SrNbSbS6 (P312)

The starting structure is that of PbSb2O6 (P-31m), with O replaced by S and half of the Sb replaced by Nb and Pb replaced by Sr in one ordered arrangement.

How was it computed?
We optimised the atoms and lattice with plane-wave LDA in our DFT code, keeping the symmetry. For comparison we relaxed it with the machine-learned potential MACE-MPA-0 and optB86b-vdW (VASP).

Computing times, on virtual CPUs of a shared Intel Xeon (Granite Rapids) server
Method | k-points | One run
LDA (our DFT code) | 6×6×6 | 27 s on 1 CPU
optB86b-vdW (VASP) | 6×6×6 | not given
r2SCAN+rVV10+SOC (our DFT code) | 6×6×6 | 6.3 min on 2 CPUs
MACE-MPA-0 | n/a | under 1 s on 1 CPU
One run is the wall time to compute the 9-atom cell from scratch, at fixed geometry with those k-points, plus any analysis of its bands, orbitals and charges, which differs between methods.

A machine-learned potential finds that this structure, once disturbed, distorts and gains at least 14 meV per atom. The density of states is a broadened average over interpolated bands, and can be 20% or more from the value at the Fermi level itself. The orbitals' densities at the program's own Fermi level add up to more than the LDA density of states. Two such values in three are over 10% too low, and some by half. The formation energy's elemental references include the S8 molecule.

Where are the atoms?
The crystal is trigonal, P312 (No. 149), with a = 6.407 Å, c = 6.093 Å. Its sites are S 6l (0.3425, 0.0574, 0.263); Sr 1c (1/3, 2/3, 0); Nb 1f (2/3, 1/3, 1/2); Sb 1b (0, 0, 1/2).

What does the calculation predict?
Property | LDA | MACE-MPA-0 | optB86b-vdW
Formation energy (eV/atom) | −0.913 | −0.783 | n/a
Volume per atom (Å³) | 24.06 | 26.03 | 25.35
Bulk modulus (GPa) | n/a | 41 | n/a
Density of states at E_F (states/eV per atom) | 0.10 | n/a | 0.09
Highest phonon at Γ (cm⁻¹) | 368 | 322 | n/a

It has no band gap in LDA, and the states at the Fermi level are mainly S p.

What is known of its stability?
At 0 K, LDA finds it unstable, with imaginary vibration at the zone centre (down to 65i cm⁻¹).